Relaxed structures: W2MoS6

One point defect at a time was put into W2MoS6: S vacancy (site 5 of 6); W vacancy (site 1 of 2); O interstitial. The perfect cell has 27 atoms. Its lattice was held, and the atoms relaxed.

W2MoS6 (Cm), relaxed in PBE+D3(BJ) (VASP):
{"group": "Cm", "cell": {"a": 12.179, "b": 3.156, "c": 9.456, "beta": 120.96}, "sites": [["Mo", "2a", 0.0005, 0, 0.9991], ["S", "2a", 0.0612, 0.5, 0.8597], ["S", "2a", 0.1629, 0.5, 0.5847], ["S", "2a", 0.2276, 0, 0.1928], ["S", "2a", 0.3295, 0, 0.9174], ["S", "2a", 0.3949, 0.5, 0.5267], ["S", "2a", 0.4961, 0.5, 0.2506], ["W", "2a", 0.1675, 0.5, 0.333], ["W", "2a", 0.3347, 0, 0.6673]]}

A neutral S vacancy (site 5 of 6) in W2MoS6 (Cm), 27-atom cell, relaxed in PBE+D3(BJ) (VASP):
26
Lattice="6.0892 -4.7341 0.057 6.0892 4.7341 0.057 -4.9402 0 8.0625" pbc="T T T"
Mo 6.118 -1.537 0.088
Mo 12.134 0 0.124
Mo 6.118 1.537 0.088
S 1.661 -1.573 0.669
S 7.802 0 0.739
S 1.661 1.573 0.669
S 4.651 -3.088 1.185
S 4.651 3.088 1.185
W 6.454 -3.135 2.746
W 6.488 0 2.705
W 6.454 3.135 2.746
S 2.051 -3.176 3.394
S 2.038 0 3.379
S 2.051 3.176 3.394
S 5.026 -1.546 3.829
S -1.044 0 3.829
S 5.026 1.546 3.829
W 0.765 0 5.436
W 6.818 -1.578 5.476
W 6.818 1.578 5.476
S -3.695 0 6.048
S 2.438 -1.597 6.114
S 2.438 1.597 6.114
S -0.655 -1.542 6.589
S 5.388 0 6.596
S -0.655 1.542 6.589

A neutral W vacancy (site 1 of 2) in W2MoS6 (Cm), 27-atom cell, spin-polarized, relaxed in PBE+D3(BJ) (VASP):
26
Lattice="6.0892 -4.7341 0.057 6.0892 4.7341 0.057 -4.9402 0 8.0625" pbc="T T T"
Mo 6.086 -4.726 0.061
Mo 6.075 -1.578 0.062
Mo 6.086 1.57 0.061
S 1.67 -1.578 0.688
S 7.759 -0.008 0.738
S 1.67 1.586 0.681
S 4.636 -3.157 1.159
S 4.636 0.001 1.159
S 4.66 3.156 1.181
W 6.444 -3.122 2.735
W 6.444 -0.034 2.735
W 6.465 3.156 2.77
S 2.043 -3.184 3.401
S 2.043 0.028 3.401
S 8.087 -1.578 3.457
S 4.998 -1.578 3.815
S -1.038 0.019 3.842
S 5.051 1.559 3.899
W 0.769 -3.176 5.456
W 0.769 0.02 5.456
S 2.443 -1.578 6.111
S -3.661 0.004 6.07
S 2.428 1.574 6.127
S -0.664 -1.578 6.543
S -0.636 1.595 6.51
S 5.453 -0.017 6.567

A neutral O interstitial in W2MoS6 (Cm), 27-atom cell, relaxed in PBE+D3(BJ) (VASP):
28
Lattice="6.0892 -4.7341 0.057 6.0892 4.7341 0.057 -4.9402 0 8.0625" pbc="T T T"
Mo 6.103 -1.643 0.094
Mo 6.067 1.584 0.058
Mo 6.068 4.718 0.087
S 1.665 -1.589 0.693
S 7.751 -0.009 0.712
S 1.671 1.534 0.753
S 4.621 -3.154 1.176
S 4.658 -0.028 1.17
S 4.631 3.14 1.201
W 6.423 -3.148 2.75
W 6.467 0.019 2.742
W 6.457 3.16 2.765
S 2.013 0.045 3.33
S 2.061 -3.14 3.412
S 2.031 3.164 3.384
S 5.015 -1.55 3.834
S -1.106 0.001 3.801
S 5.044 1.57 3.912
W 0.714 0.104 5.362
W 6.791 -1.558 5.466
W 6.875 1.52 5.506
S 2.797 -0.954 5.685
S 2.391 1.667 6.095
S 2.426 4.644 6.11
O 2.335 -2.296 6.525
S -0.582 -1.556 6.513
S 5.42 0.03 6.623
S -0.72 1.61 6.557
